Relaxed structures: TaNbP2

The amount of S in TaNbP2 was varied, by putting it in place of one P atom (next to 2 Nb and 4 Ta) in cells of 32, 16 and 8 atoms. In each cell the atoms and the lattice relaxed.

TaNbP2 (Pmm2), relaxed in PBEsol (Quantum ESPRESSO):
{"group": "Pmm2", "cell": {"a": 3.286, "b": 3.317, "c": 5.693}, "sites": [["Nb", "1c", 0.5, 0, 0.4995], ["P", "1b", 0, 0.5, 0.3333], ["P", "1d", 0.5, 0.5, 0.8333], ["Ta", "1a", 0, 0, 0.0005]]}

S substituting for P (next to 2 Nb and 4 Ta) in TaNbP2 (Pmm2), 6.25% S, relaxed in PBEsol (Quantum ESPRESSO):
{"group": "Fmm2", "cell": {"a": 13.138, "b": 13.239, "c": 11.389}, "sites": [["Nb", "8c", 0, 0.1248, 0.4998], ["Nb", "8c", 0, 0.125, 0.9995], ["Nb", "16e", 0.2499, 0.1251, 0.4997], ["P", "4a", 0, 0, 0.1667], ["P", "8b", 0.25, 0.25, 0.1669], ["P", "8c", 0, 0.2498, 0.6665], ["P", "8d", 0.1252, 0, 0.917], ["P", "8d", 0.1252, 0, 0.4162], ["P", "8d", 0.2497, 0, 0.1666], ["P", "16e", 0.125, 0.25, 0.9166], ["S", "4a", 0, 0, 0.667], ["Ta", "16e", 0.125, 0.1252, 0.2504], ["Ta", "16e", 0.125, 0.125, 0.7504]]}

S substituting for P (next to 2 Nb and 4 Ta) in TaNbP2 (Pmm2), 12.5% S, relaxed in PBEsol (Quantum ESPRESSO):
{"group": "Fmm2", "cell": {"a": 6.599, "b": 13.148, "c": 11.393}, "sites": [["Nb", "8b", 0.25, 0.25, 0.1253], ["Nb", "8d", 0.2497, 0, 0.6253], ["P", "4a", 0, 0, 0.9584], ["P", "8c", 0, 0.1249, 0.208], ["P", "8c", 0, 0.1254, 0.7089], ["P", "8c", 0, 0.2497, 0.9583], ["S", "4a", 0, 0, 0.4583], ["Ta", "16e", 0.2497, 0.125, 0.3746]]}

S substituting for P (next to 2 Nb and 4 Ta) in TaNbP2 (Pmm2), 25% S, relaxed in PBEsol (Quantum ESPRESSO):
8
Lattice="-3.2844 3.289 0 3.2844 3.289 0 0 3.289 -5.6988" pbc="T T T"
S 1.642 4.933 -4.754
P -1.642 4.933 -4.746
Nb -0.001 1.644 -2.845
Nb 0.001 4.933 -2.845
P -1.642 3.294 -1.898
P 1.642 3.284 -1.898
Ta 0 3.289 -0.004
Ta 0 6.578 -0.004
